Crystal record: GdCuO2 (Ibam)

The starting structure is that of LiBiO2 (Ibam), with Bi replaced by Gd, and Li replaced by Cu.

Method
VASP relaxed the atoms and the lattice in PBE+U, with PBE PAW potentials (O, Cu, Gd), a 520 eV cutoff, Gaussian smearing of 0.05 eV, U = 6 eV on Gd f and 5×5×5 k-points along the computed cell's own vectors. The spins are collinear and spin–orbit coupling is left out, so no moment has an orbital part. An atom's moment is the part within a sphere round it, so the atoms' moments needn't add up to the cell's. In a test, a search of spin orders like the one below ended with antiparallel spins for three in four known antiferromagnets, and with parallel ones for seven in eight ferromagnets.

Computing times, on virtual CPUs of a shared Intel Xeon server
Method | k-points | Work | Runs | Total CPU time
PBE+U (VASP) | 5×5×5 | 1 cell of 16 atoms, relaxed | 6 | 19 h
A total includes any relaxation, mostly from another method's geometry, and further runs for band edges, spin states, other properties or references, whose cells and meshes can differ.

A machine-learned potential finds that the relaxed structure, once disturbed, distorts and gains about 12 meV per atom or more. The atoms moved far, or the cell changed much in shape, as it relaxed. So its bonds may not be those of the starting structure. The PBE+U formation energy is against the pure elements, each relaxed by the same method. It includes the fitted corrections of Wang et al. (2021) that the Materials Project uses: −0.687 eV for each O. In a test on known compounds, such values lay typically 0.05 eV per atom from measured enthalpies, and over 0.18 in one case of ten. It doesn't show whether the crystal is stable against other compounds.

Structure
The crystal is orthorhombic (Ibam). Its 16-atom cell in JSON:
{"lattice_angstrom": [[0.0, 0.0, 4.9699], [4.771, 0.0, 0.0], [-2.3855, 9.5387, 2.4849]], "species": ["O", "O", "O", "O", "O", "O", "O", "O", "Cu", "Cu", "Cu", "Cu", "Gd", "Gd", "Gd", "Gd"], "fractional": [[0.309, 0.3993, 0.382], [0.691, 0.6007, 0.618], [0.191, 0.0173, 0.618], [0.809, 0.9827, 0.382], [0.4468, 0.8066, 0.1064], [0.5532, 0.1934, 0.8936], [0.0532, 0.7002, 0.8936], [0.9468, 0.2998, 0.1064], [0.9574, 0.2926, 0.5853], [0.5426, 0.7074, 0.4147], [0.0426, 0.7074, 0.4147], [0.4574, 0.2926, 0.5853], [0.4229, 0.3283, 0.1542], [0.5771, 0.6717, 0.8458], [0.0771, 0.1741, 0.8458], [0.9229, 0.8259, 0.1542]]}

Spin moments in μB, in the same order of atoms:
PBE+U: −0.02 0.02 0.02 −0.02 −0.03 0.03 0.03 −0.03 0.00 0.00 0.00 0.00 6.86 −6.86 −6.86 6.86

Results
Net spin moment of the 16-atom cell: PBE+U gives 0.00 μB
Formation energy: PBE+U gives −2.351 eV/atom
Volume: PBE+U gives 14.14 Å³ per atom

In PBE+U the state given has antiparallel spins that cancel, and no gap or one of under 0.1 eV. Its spins started with sizes of 7 μB on Gd. The crystal was first relaxed from a start with parallel spins, and two other patterns of signs were then tried at that geometry. The lower lay 2 meV per atom of Gd below the first state, so it was relaxed in its turn and is the one given. The first had parallel spins, with a net moment of 28.21 μB for this cell. So small a difference leaves the true order open. The relaxation kept the symmetry of the atoms and their starting spins. Any distortions of under 0.02 Å were then averaged out.